Computed properties of Na6Se5O (P3)

This crystal was built from Na6S5O (P3; itself made from NaS by substitution) by replacing S by Se.

VASP relaxed the cell in PBEsol, with PBE PAW potentials (O, Na_pv, Se), a 520 eV cutoff, Gaussian smearing of 0.1 eV.

Computing times, on virtual CPUs of a shared server
Method | k-points | One run
PBEsol (VASP) | 5×5×6 | 3.5 min on 4 CPUs
One run is the wall time to compute the 12-atom cell from scratch, at fixed geometry with those k-points, plus any analysis of its bands, orbitals and charges, which differs between methods.

The crystal is trigonal (P3). Its primitive cell in POSCAR format:
Na6Se5O
1.0
6.7515 0 -3.898
-6.7515 0 -3.898
0 5.5584 0
O Na Se
1 6 5
Direct
0.3333 0.6667 0.985
0.3207 0.9519 0.0288
0.6313 0.6793 0.0288
0.0481 0.3687 0.0288
0.6941 0.0291 0.5404
0.335 0.3059 0.5404
0.9709 0.665 0.5404
0 0 0.28
0 0 0.7957
0.3333 0.6667 0.6493
0.6667 0.3333 0.8244
0.6667 0.3333 0.2577

Method | Formation energy (eV/atom) | Volume per atom (Å³)
PBEsol | −0.840 | 24.38

It has no band gap in PBEsol.

The machine-learned potential MACE-MPA-0 relaxes the crystal into a higher symmetry, or very nearly so.